Relaxed structures: SiC

Hydrostatic pressure was applied to SiC. The atoms and the lattice relaxed at each pressure.

SiC (P3m1), at 5 GPa, relaxed in r2SCAN (VASP):
{"group": "P3m1", "cell": {"a": 3.056, "c": 24.998}, "sites": [["C", "1a", 0, 0, 0.2749], ["C", "1a", 0, 0, 0.4749], ["C", "1a", 0, 0, 0.675], ["C", "1a", 0, 0, 0.875], ["C", "1b", "1/3", "2/3", 0.0752], ["C", "1b", "1/3", "2/3", 0.3751], ["C", "1b", "1/3", "2/3", 0.7752], ["C", "1c", "2/3", "1/3", 0.175], ["C", "1c", "2/3", "1/3", 0.5752], ["C", "1c", "2/3", "1/3", 0.9749], ["Si", "1a", 0, 0, 0.1999], ["Si", "1a", 0, 0, 0.3999], ["Si", "1a", 0, 0, 0.6], ["Si", "1a", 0, 0, 0.8], ["Si", "1b", "1/3", "2/3", 0.2999], ["Si", "1b", "1/3", "2/3", 0.7], ["Si", "1b", "1/3", "2/3", 0], ["Si", "1c", "2/3", "1/3", 0.1], ["Si", "1c", "2/3", "1/3", 0.5], ["Si", "1c", "2/3", "1/3", 0.8999]]}

SiC (P3m1), at 5 GPa, relaxed in PBE (VASP):
{"group": "P3m1", "cell": {"a": 3.071, "c": 25.123}, "sites": [["C", "1a", 0, 0, 0.2749], ["C", "1a", 0, 0, 0.4749], ["C", "1a", 0, 0, 0.675], ["C", "1a", 0, 0, 0.875], ["C", "1b", "1/3", "2/3", 0.0752], ["C", "1b", "1/3", "2/3", 0.3751], ["C", "1b", "1/3", "2/3", 0.7752], ["C", "1c", "2/3", "1/3", 0.175], ["C", "1c", "2/3", "1/3", 0.5752], ["C", "1c", "2/3", "1/3", 0.9749], ["Si", "1a", 0, 0, 0.1999], ["Si", "1a", 0, 0, 0.3999], ["Si", "1a", 0, 0, 0.6], ["Si", "1a", 0, 0, 0.8], ["Si", "1b", "1/3", "2/3", 0.2999], ["Si", "1b", "1/3", "2/3", 0.7], ["Si", "1b", "1/3", "2/3", 0], ["Si", "1c", "2/3", "1/3", 0.1], ["Si", "1c", "2/3", "1/3", 0.5], ["Si", "1c", "2/3", "1/3", 0.8999]]}

SiC (P3m1), at 10 GPa, relaxed in r2SCAN (VASP):
{"group": "P3m1", "cell": {"a": 3.036, "c": 24.834}, "sites": [["C", "1a", 0, 0, 0.2749], ["C", "1a", 0, 0, 0.4749], ["C", "1a", 0, 0, 0.675], ["C", "1a", 0, 0, 0.875], ["C", "1b", "1/3", "2/3", 0.0752], ["C", "1b", "1/3", "2/3", 0.3751], ["C", "1b", "1/3", "2/3", 0.7752], ["C", "1c", "2/3", "1/3", 0.175], ["C", "1c", "2/3", "1/3", 0.5752], ["C", "1c", "2/3", "1/3", 0.9749], ["Si", "1a", 0, 0, 0.1999], ["Si", "1a", 0, 0, 0.3999], ["Si", "1a", 0, 0, 0.6], ["Si", "1a", 0, 0, 0.8], ["Si", "1b", "1/3", "2/3", 0.2999], ["Si", "1b", "1/3", "2/3", 0.7], ["Si", "1b", "1/3", "2/3", 0], ["Si", "1c", "2/3", "1/3", 0.1], ["Si", "1c", "2/3", "1/3", 0.5], ["Si", "1c", "2/3", "1/3", 0.8999]]}

SiC (P3m1), at 10 GPa, relaxed in PBE (VASP):
{"group": "P3m1", "cell": {"a": 3.05, "c": 24.949}, "sites": [["C", "1a", 0, 0, 0.2749], ["C", "1a", 0, 0, 0.4749], ["C", "1a", 0, 0, 0.675], ["C", "1a", 0, 0, 0.875], ["C", "1b", "1/3", "2/3", 0.0752], ["C", "1b", "1/3", "2/3", 0.3751], ["C", "1b", "1/3", "2/3", 0.7752], ["C", "1c", "2/3", "1/3", 0.175], ["C", "1c", "2/3", "1/3", 0.5752], ["C", "1c", "2/3", "1/3", 0.9749], ["Si", "1a", 0, 0, 0.1999], ["Si", "1a", 0, 0, 0.3999], ["Si", "1a", 0, 0, 0.6], ["Si", "1a", 0, 0, 0.8], ["Si", "1b", "1/3", "2/3", 0.2999], ["Si", "1b", "1/3", "2/3", 0.7], ["Si", "1b", "1/3", "2/3", 0], ["Si", "1c", "2/3", "1/3", 0.1], ["Si", "1c", "2/3", "1/3", 0.5], ["Si", "1c", "2/3", "1/3", 0.8999]]}

SiC (P3m1), at 15 GPa, relaxed in r2SCAN (VASP):
{"group": "P3m1", "cell": {"a": 3.018, "c": 24.682}, "sites": [["C", "1a", 0, 0, 0.2749], ["C", "1a", 0, 0, 0.4749], ["C", "1a", 0, 0, 0.675], ["C", "1a", 0, 0, 0.875], ["C", "1b", "1/3", "2/3", 0.0752], ["C", "1b", "1/3", "2/3", 0.3751], ["C", "1b", "1/3", "2/3", 0.7752], ["C", "1c", "2/3", "1/3", 0.175], ["C", "1c", "2/3", "1/3", 0.5752], ["C", "1c", "2/3", "1/3", 0.9749], ["Si", "1a", 0, 0, 0.1999], ["Si", "1a", 0, 0, 0.3999], ["Si", "1a", 0, 0, 0.6], ["Si", "1a", 0, 0, 0.8], ["Si", "1b", "1/3", "2/3", 0.2999], ["Si", "1b", "1/3", "2/3", 0.7], ["Si", "1b", "1/3", "2/3", 0], ["Si", "1c", "2/3", "1/3", 0.1], ["Si", "1c", "2/3", "1/3", 0.5], ["Si", "1c", "2/3", "1/3", 0.8999]]}

SiC (P3m1), at 15 GPa, relaxed in PBE (VASP):
{"group": "P3m1", "cell": {"a": 3.031, "c": 24.788}, "sites": [["C", "1a", 0, 0, 0.2749], ["C", "1a", 0, 0, 0.4749], ["C", "1a", 0, 0, 0.675], ["C", "1a", 0, 0, 0.875], ["C", "1b", "1/3", "2/3", 0.0752], ["C", "1b", "1/3", "2/3", 0.3751], ["C", "1b", "1/3", "2/3", 0.7752], ["C", "1c", "2/3", "1/3", 0.175], ["C", "1c", "2/3", "1/3", 0.5752], ["C", "1c", "2/3", "1/3", 0.9749], ["Si", "1a", 0, 0, 0.1999], ["Si", "1a", 0, 0, 0.3999], ["Si", "1a", 0, 0, 0.6], ["Si", "1a", 0, 0, 0.8], ["Si", "1b", "1/3", "2/3", 0.2999], ["Si", "1b", "1/3", "2/3", 0.7], ["Si", "1b", "1/3", "2/3", 0], ["Si", "1c", "2/3", "1/3", 0.1], ["Si", "1c", "2/3", "1/3", 0.5], ["Si", "1c", "2/3", "1/3", 0.8999]]}
